Crystal record: Hf4O2N3 (Cm)

Hf4O2N3 was derived from Ti4O5 (I4/m) by replacing Ti by Hf, then replacing 60% of the O by N in an ordered pattern.

VASP relaxed the cell in r2SCAN, with PBE PAW potentials (N, O, Hf_pv), a 520 eV cutoff, Gaussian smearing of 0.1 eV. A copy was also relaxed with the machine-learned potential MACE-MPA-0.

Computing times, on virtual CPUs of a shared AMD EPYC server
Method | k-points | One run
r2SCAN (VASP) | 9×9×9 | not given
r2SCAN (GPAW) | 9×9×9 | 25 min on 8 CPUs
mBEEF (VASP) | 9×9×9 | not given
MACE-MPA-0 | n/a | under 1 s on 1 CPU
One run is the wall time to compute the 9-atom cell from scratch, at fixed geometry with those k-points, plus any analysis of its bands, orbitals and charges, which differs between methods.

The density of states is a broadened average over interpolated bands, and can be 20% or more from the value at the Fermi level itself.

Monoclinic, Cm (No. 8), with a = 9.965 Å, b = 4.403 Å, c = 7.039 Å, β = 134.9°
O 2a (0.997, 0, 0.994), 2a (0.402, 0, 0.593)
N 2a (0.189, 0, 0.789), 2a (0.806, 0, 0.209), 2a (0.599, 0, 0.410)
Hf 2a (0.104, 0, 0.410), 2a (0.887, 0, 0.586), 2a (0.717, 0, 0.823), 2a (0.299, 0, 0.186)

Property | Method and value
Formation energy (eV/atom) | r2SCAN gives −2.432, MACE-MPA-0 gives −2.227
Volume per atom (Å³) | r2SCAN gives 12.15, MACE-MPA-0 gives 12.58
Bulk modulus (GPa) | MACE-MPA-0 gives 162
Density of states within 0.4 eV of E_F (states/eV per atom) | r2SCAN gives 0.21

It has no band gap in r2SCAN, and the states at the Fermi level are mainly Hf d.

At 0 K, MACE-MPA-0 finds no imaginary vibration in a supercell of 72 atoms. Its r2SCAN energy of mixing from Hf4O5 and Hf4N5 in the I4/m structure is −132 meV/atom.